Y3Sc3FeSb2 (Amm2)

The starting structure is that of Sc6FeSb2 (P-62m), with half of the Sc replaced by Y in one ordered arrangement.

Method
Structure relaxed by r2SCAN in the program VASP. Also run on that structure: BLYP (Quantum ESPRESSO). Relaxed separately: PBEsol (VASP) and the machine-learned potential PET-OMat-S.

Computing times, on virtual CPUs of a shared Intel Xeon server
Method | k-points | One run
r2SCAN (VASP) | 8×5×5 | not given
PBEsol (VASP) | 8×5×5 | not given
BLYP (Quantum ESPRESSO) | 8×5×5 | 2.7 min on 6 CPUs
LAK (VASP) | 8×5×5 | not given
PET-OMat-S | n/a | under 1 s on 1 CPU
One run is the wall time to compute the 9-atom cell from scratch, at fixed geometry with those k-points, plus any analysis of its bands, orbitals and charges, which differs between methods.

The properties listed below are for a state with no moment on Fe. The density of states is a broadened average over interpolated bands, and can be 20% or more from the value at the Fermi level itself.

Structure
data_Y3Sc3FeSb2
_symmetry_space_group_name_H-M 'Amm2'
_symmetry_Int_Tables_number 38
_cell_length_a 4.071
_cell_length_b 13.635
_cell_length_c 7.927
_cell_angle_alpha 90
_cell_angle_beta 90
_cell_angle_gamma 90
loop_
_atom_site_label
_atom_site_fract_x
_atom_site_fract_y
_atom_site_fract_z
Sc1 0.5 0 0.3806
Sc2 0 0.1148 0.117
Fe1 0.5 0 0.0362
Y1 0.5 0.2976 0.2952
Y2 0 0 0.7751
Sb1 0 0.1635 0.4919

Properties
Property | r2SCAN | PBEsol | PET-OMat-S | BLYP
Formation energy (eV/atom) | −0.607 | −0.619 | −0.585 | n/a
Volume per atom (Å³) | 24.45 | 23.46 | 24.54 | n/a
Bulk modulus (GPa) | n/a | n/a | 62 | n/a
Density of states at E_F (states/eV per atom) | 0.93 | 1.03 | n/a | 1.10

It has no band gap in r2SCAN, and the states at the Fermi level are mainly Y d and Sc d. r2SCAN in the program GPAW has no result, as it didn't converge within the allowed steps.

Stability
At 0 K, PET-OMat-S finds it unstable, with imaginary vibration in a supercell of 18 atoms (down to 34i cm⁻¹).